Relaxed structures: BaFI

In BaFI, one F atom in 8 was replaced by H, O or S. All runs used one cell of 24 atoms, in which the atoms and the lattice relaxed.

BaFI (P4/nmm), relaxed in PBEsol+D3(BJ) (SIESTA):
{"group": "P4/nmm", "origin": 2, "cell": {"a": 4.559, "c": 7.728}, "sites": [["Ba", "2c", 0.25, 0.25, 0.1737], ["F", "2a", 0.25, 0.75, 0], ["I", "2c", 0.25, 0.25, 0.6455]]}

H substituting for F in BaFI (P4/nmm), 1 in 8, relaxed in r2SCAN (VASP):
{"group": "I-4m2", "cell": {"a": 9.363, "c": 15.997}, "sites": [["Ba", "8i", 0, 0.2499, 0.4162], ["Ba", "8i", 0, 0.2517, 0.9159], ["F", "2b", 0, 0, 0.5], ["F", "4f", 0, 0.5, 0.0001], ["F", "8g", 0.2495, 0.2495, 0.5], ["H", "2a", 0, 0, 0], ["I", "8i", 0, 0.2488, 0.1715], ["I", "8i", 0, 0.2494, 0.6731]]}

H substituting for F in BaFI (P4/nmm), 1 in 8, relaxed in PBEsol (VASP):
{"group": "I-4m2", "cell": {"a": 9.217, "c": 15.637}, "sites": [["Ba", "8i", 0, 0.2497, 0.4144], ["Ba", "8i", 0, 0.2518, 0.9146], ["F", "2b", 0, 0, 0.5], ["F", "4f", 0, 0.5, 0.0004], ["F", "8g", 0.2495, 0.2495, 0.5], ["H", "2a", 0, 0, 0], ["I", "8i", 0, 0.2481, 0.1737], ["I", "8i", 0, 0.2495, 0.6757]]}

H substituting for F in BaFI (P4/nmm), 1 in 8, relaxed in PBEsol+D3(BJ) (SIESTA):
{"group": "I-4m2", "cell": {"a": 9.139, "c": 15.346}, "sites": [["Ba", "8i", 0, 0.2498, 0.413], ["Ba", "8i", 0, 0.2515, 0.9133], ["F", "2b", 0, 0, 0.5], ["F", "4f", 0, 0.5, 0.0005], ["F", "8g", 0.2498, 0.2498, 0.5], ["H", "2a", 0, 0, 0], ["I", "8i", 0, 0.2484, 0.1755], ["I", "8i", 0, 0.2496, 0.6773]]}

O substituting for F in BaFI (P4/nmm), 1 in 8, spin-polarized, relaxed in r2SCAN (VASP):
{"group": "I-4m2", "cell": {"a": 9.409, "c": 15.88}, "sites": [["Ba", "8i", 0, 0.2478, 0.4155], ["Ba", "8i", 0, 0.2533, 0.9191], ["F", "2b", 0, 0, 0.5], ["F", "4f", 0, 0.5, 0.0023], ["F", "8g", 0.2466, 0.2466, 0.5], ["I", "8i", 0, 0.2479, 0.1709], ["I", "8i", 0, 0.2498, 0.6733], ["O", "2a", 0, 0, 0]]}

O substituting for F in BaFI (P4/nmm), 1 in 8, spin-polarized, relaxed in PBEsol (VASP):
{"group": "I-4m2", "cell": {"a": 9.196, "c": 15.748}, "sites": [["Ba", "8i", 0, 0.2445, 0.9186], ["Ba", "8i", 0, 0.2487, 0.4155], ["F", "2b", 0, 0, 0.5], ["F", "4f", 0, 0.5, 0.0024], ["F", "8g", 0.2472, 0.2472, 0.5], ["I", "8i", 0, 0.2498, 0.6762], ["I", "8i", 0, 0.2533, 0.1772], ["O", "2a", 0, 0, 0]]}

O substituting for F in BaFI (P4/nmm), 1 in 8, spin-polarized, relaxed in PBEsol+D3(BJ) (SIESTA):
{"group": "I-4m2", "cell": {"a": 9.133, "c": 15.392}, "sites": [["Ba", "8i", 0, 0.2469, 0.9167], ["Ba", "8i", 0, 0.2484, 0.4135], ["F", "2b", 0, 0, 0.5], ["F", "4f", 0, 0.5, 0.0023], ["F", "8g", 0.2471, 0.2471, 0.5], ["I", "8i", 0, 0.2498, 0.678], ["I", "8i", 0, 0.2524, 0.178], ["O", "2a", 0, 0, 0]]}

S substituting for F in BaFI (P4/nmm), 1 in 8, spin-polarized, relaxed in r2SCAN (VASP):
{"group": "I-4m2", "cell": {"a": 9.549, "c": 15.938}, "sites": [["Ba", "8i", 0, 0.2486, 0.4169], ["Ba", "8i", 0, 0.2701, 0.91], ["F", "2b", 0, 0, 0.5], ["F", "4f", 0, 0.5, 0.501], ["F", "8g", 0.2408, 0.2408, 0.5], ["I", "8i", 0, 0.2437, 0.6757], ["I", "8i", 0, 0.2508, 0.1716], ["S", "2a", 0, 0, 0]]}

S substituting for F in BaFI (P4/nmm), 1 in 8, spin-polarized, relaxed in PBEsol (VASP):
{"group": "I-4m2", "cell": {"a": 9.385, "c": 15.65}, "sites": [["Ba", "8i", 0, 0.2486, 0.4158], ["Ba", "8i", 0, 0.2692, 0.909], ["F", "2b", 0, 0, 0.5], ["F", "4f", 0, 0.5, 0.5003], ["F", "8g", 0.2412, 0.2412, 0.5], ["I", "8i", 0, 0.2431, 0.6777], ["I", "8i", 0, 0.2514, 0.1741], ["S", "2a", 0, 0, 0]]}

S substituting for F in BaFI (P4/nmm), 1 in 8, spin-polarized, relaxed in PBEsol+D3(BJ) (SIESTA):
{"group": "I-4m2", "cell": {"a": 9.289, "c": 15.401}, "sites": [["Ba", "8i", 0, 0.2489, 0.4142], ["Ba", "8i", 0, 0.2695, 0.9082], ["F", "2b", 0, 0, 0.5], ["F", "4f", 0, 0.5, 0.0014], ["F", "8g", 0.2431, 0.2431, 0.5], ["I", "8i", 0, 0.2426, 0.6786], ["I", "8i", 0, 0.2509, 0.176], ["S", "2a", 0, 0, 0]]}
